Tetragonal Nb10MnRe from first principles

Nb10MnRe was derived from Nb5Mn (P4/mmm) by replacing 50% of the Mn by Re in an ordered pattern.

Method
Our DFT code relaxed the cell in r2SCAN, with our DFT code's soft PAW datasets, plane waves to 500 eV, Gaussian smearing of 0.1 eV. A copy was also relaxed with the hybrid HSE06 (our DFT code) and PBEsol (our DFT code).

Computing times, on virtual CPUs of a shared AMD EPYC server
Method | k-points | One run
r2SCAN (our DFT code) | 7×7×7 | 83 s on 1 CPU
PBEsol (our DFT code) | 7×7×7 | 51 s on 1 CPU
MS0 (VASP) | 7×7×7 | not given
r2SCAN+rVV10 (our DFT code) | 7×7×7 | 48 s on 1 CPU
HSE03 (our DFT code) | 7×7×7 | 59 s on 16 CPUs
HSE06 (our DFT code) | 7×7×7 | 48 s on 16 CPUs
PBEsol+DMFT (w2dynamics) | 8×8×8 | not given
One run is the wall time to compute the 12-atom cell from scratch, at fixed geometry with those k-points, plus any analysis of its bands, orbitals and charges, which differs between methods. DMFT's k-points and times are for primitive cells, which can have fewer atoms, and one run covers its bands and all the iterations of its loop.

The properties listed below are for a state with no moment on Mn. The formation energy's elemental references include antiferromagnetic fcc Mn. HSE06 tends to make a metal's bands too wide and its moments too large, so a GGA is often nearer to measurement. The density of states is a broadened average over interpolated bands, and can be 20% or more from the value at the Fermi level itself.

Structure
The crystal is tetragonal (I4/mmm). Its primitive cell in extended XYZ format, in Å:
12
Lattice="-3.2195 3.2195 0 -3.2195 -3.2195 0 3.2195 0 9.8897" pbc="T T T"
Re -1.61 -1.61 4.945
Mn -1.61 1.61 4.945
Nb 0 0 0
Nb -3.22 0 0
Nb 0 0 3.41
Nb -3.22 0 3.41
Nb 0 0 6.48
Nb -3.22 0 6.48
Nb -1.61 -1.61 1.673
Nb -1.61 1.61 1.67
Nb -1.61 -1.61 8.216
Nb -1.61 1.61 8.22

Properties
Property | Method and value
Formation energy (eV/atom) | r2SCAN gives −0.045, HSE06 gives 0.037, PBEsol gives −0.064
Volume per atom (Å³) | r2SCAN gives 17.09, HSE06 gives 16.94, PBEsol gives 16.64
Bulk modulus (GPa) | PBEsol gives 203
Density of states within 0.4 eV of E_F (states/eV per atom) | r2SCAN gives 0.92, HSE06 gives 0.78, PBEsol gives 0.95

It has no band gap in r2SCAN, and the states at the Fermi level are mainly Nb d. It has none in HSE03 or HSE06 either. Dynamical mean-field theory (PBEsol+DMFT in w2dynamics; U = 6 eV and J = 0.76 eV on Mn d; U = 3 eV and J = 0.48 eV on Nb d) describes the paramagnet at 600 K. Such results depend on U and J. The paramagnet is a Fermi liquid. It has a mass enhancement of 1.1 and no large unscreened d moment.

Stability
At 0 K, r2SCAN finds no imaginary vibration at the zone centre. Its r2SCAN energy of mixing from Nb5Mn and Nb5Re in the P4/mmm structure is +4 meV/atom.